Relaxed structures: NaLa2TaS4O2

In NaLa2TaS4O2, every Na atom was replaced by Li or K. Each began in the structure of NaLa2TaS4O2, and the atoms and the lattice relaxed within its symmetry.

NaLa2TaS4O2 (P1), relaxed in vdW-DF2 (VASP):
10
Lattice="3.9353 1.6686 5.3545 -3.2345 1.3367 5.0493 0.0605 -4.4791 5.72" pbc="T T T"
La 0.527 -0.649 4.307
Na 0.114 -4.177 5.809
O 0.999 -1.941 6.406
S -1.78 -0.261 6.613
S 1.442 1.137 6.617
Ta 0.379 -0.738 7.893
S -0.698 -2.658 9.143
S 2.523 -1.236 9.162
O -0.297 0.376 9.38
La 0.207 -0.827 11.462

NaLa2TaS4O2 (P1), relaxed in BLYP (SIESTA):
10
Lattice="3.9439 1.7144 5.325 -3.2329 1.3285 5.029 0.0239 -4.5549 5.7007" pbc="T T T"
La 0.505 -0.665 4.288
Na 0.092 -4.215 5.825
O 0.996 -1.949 6.379
S -1.794 -0.33 6.588
S 1.389 1.128 6.588
Ta 0.367 -0.755 7.855
S -0.665 -2.701 9.09
S 2.507 -1.205 9.111
O -0.326 0.33 9.333
La 0.194 -0.858 11.411

LiLa2TaS4O2 (P1), relaxed in PBEsol (our DFT code):
10
Lattice="3.4066 2.1572 4.6488 -3.2041 1.1192 4.8662 -0.7807 -4.548 5.1887" pbc="T T T"
La -0.285 -0.78 3.693
O 0.386 -1.862 5.798
S -2.334 -0.232 5.814
S 0.874 1.136 6.138
Ta -0.314 -0.629 7.184
S -1.67 -2.618 8.129
S 1.564 -1.21 8.583
O -1.164 0.295 8.629
Li -3.157 -2.541 10.211
La -0.433 -0.595 10.688

LiLa2TaS4O2 (P1), relaxed in vdW-DF2 (VASP):
10
Lattice="3.5406 2.2496 4.8436 -3.3047 1.1658 5.052 -0.8106 -4.6531 5.364" pbc="T T T"
La -0.279 -0.758 3.833
O 0.412 -1.881 6.024
S -2.389 -0.178 6.05
S 0.874 1.205 6.415
Ta -0.308 -0.634 7.457
S -1.712 -2.693 8.382
S 1.634 -1.2 8.893
O -1.186 0.284 8.943
Li -3.28 -2.539 10.591
La -0.415 -0.549 11.091

LiLa2TaS4O2 (P1), relaxed in BLYP (SIESTA):
10
Lattice="3.5402 2.2279 4.8654 -3.2919 1.2212 5.0349 -0.7236 -4.6676 5.3524" pbc="T T T"
La -0.204 -0.724 3.86
O 0.455 -1.871 6.035
S -2.356 -0.173 6.084
S 0.859 1.198 6.353
Ta -0.256 -0.622 7.449
S -1.634 -2.694 8.368
S 1.695 -1.151 8.867
O -1.108 0.286 8.939
Li -3.207 -2.523 10.571
La -0.354 -0.544 11.094

KLa2TaS4O2 (P-1), relaxed in PBEsol (our DFT code):
{"group": "P-1", "cell": {"a": 5.906, "b": 6.66, "c": 6.838, "alpha": 102.44, "beta": 110.36, "gamma": 108.35}, "sites": [["K", "1b", 0, 0, 0.5], ["La", "2i", 0.4693, 0.6733, 0.8097], ["O", "2i", 0.2216, 0.3821, 0.9017], ["S", "2i", 0.136, 0.3937, 0.3319], ["S", "2i", 0.3885, 0.8732, 0.1919], ["Ta", "1c", 0, 0.5, 0]]}

KLa2TaS4O2 (P-1), relaxed in vdW-DF2 (VASP):
{"group": "P-1", "cell": {"a": 6.126, "b": 6.846, "c": 7.025, "alpha": 102.36, "beta": 110.63, "gamma": 108.69}, "sites": [["K", "1b", 0, 0, 0.5], ["La", "2i", 0.4724, 0.6758, 0.8105], ["O", "2i", 0.2178, 0.384, 0.9021], ["S", "2i", 0.1363, 0.3897, 0.3304], ["S", "2i", 0.3906, 0.874, 0.1955], ["Ta", "1c", 0, 0.5, 0]]}

KLa2TaS4O2 (P-1), relaxed in BLYP (SIESTA):
{"group": "P-1", "cell": {"a": 6.124, "b": 6.886, "c": 7.036, "alpha": 102.02, "beta": 110.36, "gamma": 108.76}, "sites": [["K", "1b", 0, 0, 0.5], ["La", "2i", 0.4742, 0.6761, 0.8123], ["O", "2i", 0.2191, 0.3873, 0.9046], ["S", "2i", 0.141, 0.3985, 0.3319], ["S", "2i", 0.3829, 0.8713, 0.1867], ["Ta", "1c", 0, 0.5, 0]]}
